Relaxed structures: NaLi6Sc

Films of NaLi6Sc with (10-10) faces were cut to different thicknesses. Each has the bulk's composition, and bare surfaces. Indices refer to the conventional cell of the ordered crystal (R-3m). The in-plane lattice was held at the bulk's, and all atoms relaxed.

The (10-10) surface of NaLi6Sc (R-3m), 4.3 Å film, relaxed in PBEsol (GPAW):
24
Lattice="4.9912 0 0 0 24.6557 0 0 0 15.8816" pbc="T T F"
Na 2.496 4.086 5.148
Li 2.496 0.771 5.664
Li 2.496 9.904 6.378
Li 2.496 22.55 6.481
Li 2.496 19.003 6.624
Li 2.496 6.864 6.77
Li 0 2.021 7.054
Sc 2.496 15.908 7.312
Li 0 23.771 7.443
Li 0 5.121 7.476
Li 2.496 12.79 7.744
Sc 0 8.219 7.941
Na 0 20.546 7.941
Li 2.496 3.647 8.138
Li 0 11.316 8.406
Li 0 17.322 8.439
Sc 2.496 0.53 8.569
Li 0 14.416 8.828
Li 2.496 9.573 9.111
Li 2.496 22.09 9.257
Li 2.496 18.543 9.4
Li 2.496 6.534 9.504
Li 2.496 15.666 10.218
Na 2.496 12.351 10.734

The (10-10) surface of NaLi6Sc (R-3m), 5.8 Å film, relaxed in PBEsol (GPAW):
32
Lattice="4.9912 0 0 0 24.6557 0 0 0 17.3224" pbc="T T F"
Li 2.496 24.094 5.749
Na 0 20.241 6.011
Na 2.496 2.933 6.053
Li 0 16.629 6.108
Li 0 10.808 6.549
Li 2.496 6.33 7.124
Li 2.496 18.477 7.23
Li 2.496 9.309 7.271
Li 0 13.948 7.343
Li 0 23.292 7.307
Li 0 1.497 7.371
Li 2.496 21.72 7.937
Li 0 4.69 8.13
Li 2.496 12.22 8.123
Sc 2.496 15.597 8.324
Sc 0 8.028 8.613
Sc 2.496 0.19 8.709
Sc 0 17.278 8.999
Li 2.496 3.529 9.193
Li 0 20.654 9.199
Li 0 11.154 9.385
Li 2.496 6.721 9.951
Li 2.496 9.582 10.015
Li 2.496 18.926 9.98
Li 0 14.398 10.093
Li 0 23.565 10.052
Li 0 1.888 10.199
Li 2.496 22.066 10.774
Li 2.496 16.245 11.214
Na 0 5.286 11.269
Na 2.496 12.633 11.312
Li 0 8.78 11.574

The (10-10) surface of NaLi6Sc (R-3m), 7.2 Å film, relaxed in PBEsol (GPAW):
40
Lattice="4.9912 0 0 0 24.6557 0 0 0 18.7632" pbc="T T F"
Li 2.496 9.827 5.164
Na 2.496 3.826 5.901
Li 2.496 12.972 6.279
Li 2.496 0.44 6.405
Li 2.496 18.389 6.408
Li 0 16.442 6.577
Li 2.496 22.109 7.008
Li 2.496 7.186 7.086
Li 0 10.872 7.125
Li 0 4.991 7.748
Li 0 1.695 7.792
Na 0 19.916 7.837
Li 2.496 9.863 7.89
Li 0 23.385 8.017
Sc 2.496 15.773 8.204
Li 0 13.882 8.37
Li 2.496 3.096 8.896
Sc 0 7.996 9.054
Li 2.496 18.649 9.249
Sc 2.496 0 9.382
Na 2.496 12.328 9.382
Li 2.496 6.007 9.514
Sc 0 16.66 9.71
Li 2.496 21.559 9.867
Li 0 10.774 10.393
Sc 2.496 8.882 10.559
Li 0 1.271 10.747
Na 0 4.74 10.926
Li 2.496 14.793 10.873
Li 0 19.665 11.016
Li 0 22.96 10.971
Li 0 13.783 11.638
Li 2.496 17.47 11.677
Li 2.496 2.546 11.755
Li 0 8.214 12.187
Li 2.496 6.266 12.355
Li 2.496 24.216 12.358
Li 2.496 11.684 12.485
Na 2.496 20.83 12.862
Li 2.496 14.829 13.6
